Relaxed structures: Ti4AuZn

Films of Ti4AuZn with (110) faces were cut to different thicknesses. Each has the bulk's composition, and bare surfaces. The in-plane lattice was held at the bulk's, and all atoms relaxed.

The (110) surface of Ti4AuZn (P4/mmm), 4.2 Å film, relaxed in r2SCAN:
12
Lattice="10.7527 0 0 0 4.2912 0 0 0 15.1201" pbc="T T F"
Zn 5.376 0 5.923
Au 0 2.146 6.607
Ti 1.944 0 6.65
Ti 8.809 0 6.65
Ti 3.93 2.146 6.763
Ti 6.822 2.146 6.763
Ti 3.93 0 8.357
Ti 6.822 0 8.357
Au 0 0 8.513
Ti 1.944 2.146 8.47
Ti 8.809 2.146 8.47
Zn 5.376 2.146 9.197

The (110) surface of Ti4AuZn (P4/mmm), 4.2 Å film, relaxed in PBEsol:
12
Lattice="10.735 0 0 0 4.2428 0 0 0 15.1201" pbc="T T F"
Zn 5.368 0 5.94
Ti 1.949 0 6.637
Ti 8.786 0 6.637
Au 0 2.121 6.63
Ti 3.908 2.121 6.779
Ti 6.827 2.121 6.779
Ti 3.908 0 8.342
Ti 6.827 0 8.342
Au 0 0 8.49
Ti 1.949 2.121 8.483
Ti 8.786 2.121 8.483
Zn 5.368 2.121 9.18

The (110) surface of Ti4AuZn (P4/mmm), 6.4 Å film, relaxed in r2SCAN:
18
Lattice="10.7527 0 0 0 4.2912 0 0 0 17.2403" pbc="T T F"
Zn 5.376 0 6.315
Ti 1.819 0 6.568
Ti 8.933 0 6.568
Au 0 2.146 6.577
Ti 3.733 2.146 6.618
Ti 7.02 2.146 6.618
Au 0 0 8.62
Ti 3.737 0 8.62
Ti 7.015 0 8.62
Ti 1.873 2.146 8.62
Zn 5.376 2.146 8.62
Ti 8.88 2.146 8.62
Ti 3.733 2.146 10.623
Ti 7.02 2.146 10.623
Ti 1.819 0 10.672
Ti 8.933 0 10.672
Au 0 2.146 10.663
Zn 5.376 0 10.925

The (110) surface of Ti4AuZn (P4/mmm), 6.4 Å film, relaxed in PBEsol:
18
Lattice="10.735 0 0 0 4.2428 0 0 0 17.2403" pbc="T T F"
Zn 5.368 0 6.424
Ti 1.811 0 6.559
Ti 8.924 0 6.559
Au 0 2.121 6.568
Ti 3.662 2.121 6.649
Ti 7.073 2.121 6.649
Au 0 0 8.62
Ti 3.683 0 8.62
Ti 7.052 0 8.62
Ti 1.831 2.121 8.62
Zn 5.368 2.121 8.62
Ti 8.904 2.121 8.62
Ti 3.662 2.121 10.591
Ti 7.073 2.121 10.591
Ti 1.811 0 10.681
Ti 8.924 0 10.681
Au 0 2.121 10.673
Zn 5.368 0 10.817

The (110) surface of Ti4AuZn (P4/mmm), 8.5 Å film, relaxed in r2SCAN:
24
Lattice="10.7527 0 0 0 4.2912 0 0 0 19.3604" pbc="T T F"
Zn 5.376 0 6.258
Ti 1.773 0 6.579
Ti 8.98 0 6.579
Au 0 2.146 6.593
Ti 3.76 2.146 6.578
Ti 6.993 2.146 6.578
Ti 3.745 0 8.531
Ti 7.007 0 8.531
Ti 1.936 2.146 8.613
Ti 8.816 2.146 8.613
Au 0 0 8.667
Zn 5.376 2.146 8.726
Zn 5.376 0 10.634
Ti 1.936 0 10.748
Ti 8.816 0 10.748
Au 0 2.146 10.694
Ti 3.745 2.146 10.829
Ti 7.007 2.146 10.829
Au 0 0 12.767
Ti 3.76 0 12.782
Ti 6.993 0 12.782
Ti 1.773 2.146 12.781
Ti 8.98 2.146 12.781
Zn 5.376 2.146 13.102

The (110) surface of Ti4AuZn (P4/mmm), 8.5 Å film, relaxed in PBEsol:
24
Lattice="10.735 0 0 0 4.2428 0 0 0 19.3604" pbc="T T F"
Zn 5.368 0 6.398
Ti 1.773 0 6.57
Ti 8.962 0 6.57
Au 0 2.121 6.604
Ti 3.683 2.121 6.616
Ti 7.052 2.121 6.616
Ti 3.697 0 8.559
Ti 7.038 0 8.559
Ti 1.898 2.121 8.615
Ti 8.837 2.121 8.615
Au 0 0 8.67
Zn 5.368 2.121 8.712
Zn 5.368 0 10.648
Ti 1.898 0 10.746
Ti 8.837 0 10.746
Au 0 2.121 10.69
Ti 3.697 2.121 10.801
Ti 7.038 2.121 10.801
Ti 3.683 0 12.744
Ti 7.052 0 12.744
Au 0 0 12.757
Ti 1.773 2.121 12.79
Ti 8.962 2.121 12.79
Zn 5.368 2.121 12.962
